Computed properties of YAlO2S (P4mm)

The starting structure is a calculated one from the Open Quantum Materials Database.

VASP relaxed the cell in r2SCAN, with PBE PAW potentials (O, Al, S, Y_sv), a 520 eV cutoff, Gaussian smearing of 0.02 eV. That geometry also served for the hybrid HSE06 (VASP).

Computing times, on virtual CPUs of a shared Intel Xeon server
Method | k-points | One run
r2SCAN (VASP) | 8×8×5 | not given
rSCAN (GPAW) | 8×8×5 | 1.8 min on 2 CPUs
LMBJ (VASP) | 8×8×5 | not given
HSE06 (VASP) | 4×4×3 | not given
DSH (VASP) | 4×4×3 | not given
HSE06+BSE (VASP) | 9×9×6 | not given
One run is the wall time to compute the 5-atom cell from scratch, at fixed geometry with those k-points, plus any analysis of its bands, orbitals and charges, which differs between methods. One run of DSH (VASP) leaves out the run for its permittivity. The time of a method with +BSE in its name includes its semilocal bands and screening, but not the run whose gap it borrows.

The formation energy's elemental references include the S8 molecule. A mobility here is the drift mobility that phonons alone allow, with no impurities, defects or alloy disorder; a Hall mobility can be 0.6 to 2 times that. It is from the Boltzmann equation at the r2SCAN geometry, with bands fitted to a separate HSE06 run and spin–orbit coupling added. The phonons and couplings are PBEsol's, as the program for them takes no meta-GGA. The phonons are adjusted to match the speeds of sound and zone-centre vibrations of r2SCAN (VASP), and PBEsol's permittivity is lowered by a rule tuned to measured ones. In tests with r2SCAN the mobility was 0.7 to 1.2 times the highest measured one for the purest crystals (Si, Ge, GaAs and InP). Across 33 crystals this ratio was typically 1.3, as it was with PBEsol, and between 0.8 and 5 in four cases out of five. A change of under about 10% can be numerical.

Property | r2SCAN | HSE06
Band gap (eV) | 4.05 | 4.68
Formation energy (eV/atom) | −3.113 | n/a
Volume per atom (Å³) | 14.57 | n/a
Electron mobility at 300 K (mean over directions), in cm²/(V s) | 109 | n/a

In r2SCAN the gap is direct; the valence edge is mainly S p and O p; the conduction edge is mainly Y d and Al s. Excitons were added by the Bethe-Salpeter equation (HSE06+BSE, in VASP), on r2SCAN bands moved rigidly to the gap of HSE06. The equation's k-mesh and limited bands can put its refractive index 5% off, or 10% near the absorption edge. HSE06's gap is often 1 to 3 eV too narrow in a wide-gap crystal, and about 1 eV in a thin film, which puts the excitons too low by as much, and an index up to 15% too high. In HSE06+BSE, the mean refractive index at 589 nm is 2.21.

At 0 K, r2SCAN finds no imaginary vibration at the zone centre.

The crystal is tetragonal (P4mm). Its primitive cell in extended XYZ format, in Å:
5
Lattice="3.6482 0 0 0 3.6482 0 0 0 5.4734" pbc="T T T"
O 1.824 0 1.384
O 0 1.824 1.384
Al 1.824 1.824 1.906
S 1.824 1.824 4.187
Y 0 0 0.03